Relaxed structures: BaO4

Films of BaO4 with (100) faces were cut to different thicknesses. Each has the bulk's composition, and bare surfaces. The in-plane lattice was held at the bulk's, and all atoms relaxed.

BaO4 (C2/c), relaxed in PBEsol:
{"group": "C2/c", "cell": {"a": 4.94, "b": 8.372, "c": 6.64, "beta": 92.87}, "sites": [["Ba", "4e", 0, 0.1561, 0.75], ["O", "8f", 0.0531, 0.1636, 0.1588], ["O", "8f", 0.0952, 0.4659, 0.5556]]}

The (100) surface of BaO4 (C2/c), 4.9 Å film, relaxed in r2SCAN (doubtful):
20
Lattice="6.7463 0 0 0 8.4319 0 0 0 16.4041" pbc="T T F"
O 3.511 0.392 6.291
O 0.138 8.04 6.291
Ba 5.157 2.654 7.129
Ba 1.784 5.778 7.129
O 2.64 0 7.151
O 6.013 0 7.151
O 1.125 3.015 7.216
O 2.481 3.16 7.159
O 5.854 5.272 7.159
O 4.498 5.417 7.216
O 4.636 1.056 9.245
O 5.992 1.201 9.188
O 2.619 7.231 9.188
O 1.263 7.376 9.245
Ba 1.96 1.562 9.275
O 1.103 4.216 9.253
O 4.477 4.216 9.253
Ba 5.333 6.87 9.275
O 3.606 3.824 10.113
O 0.233 4.608 10.113

The (100) surface of BaO4 (C2/c), 4.9 Å film, relaxed in PBEsol:
20
Lattice="6.6395 0 0 0 8.3688 0 0 0 16.4041" pbc="T T F"
O 3.442 0.527 6.236
O 0.122 7.842 6.236
O 2.578 0.015 7.026
O 5.898 8.354 7.026
O 2.489 3.09 7.139
O 5.808 5.279 7.139
Ba 5.102 2.704 7.194
O 1.13 2.936 7.193
O 4.45 5.433 7.193
Ba 1.782 5.665 7.194
O 5.874 1.249 9.212
Ba 1.902 1.48 9.21
Ba 5.222 6.888 9.21
O 2.554 7.12 9.212
O 4.515 1.095 9.265
O 1.196 7.274 9.265
O 1.106 4.199 9.378
O 4.426 4.169 9.378
O 3.562 3.657 10.168
O 0.242 4.711 10.168
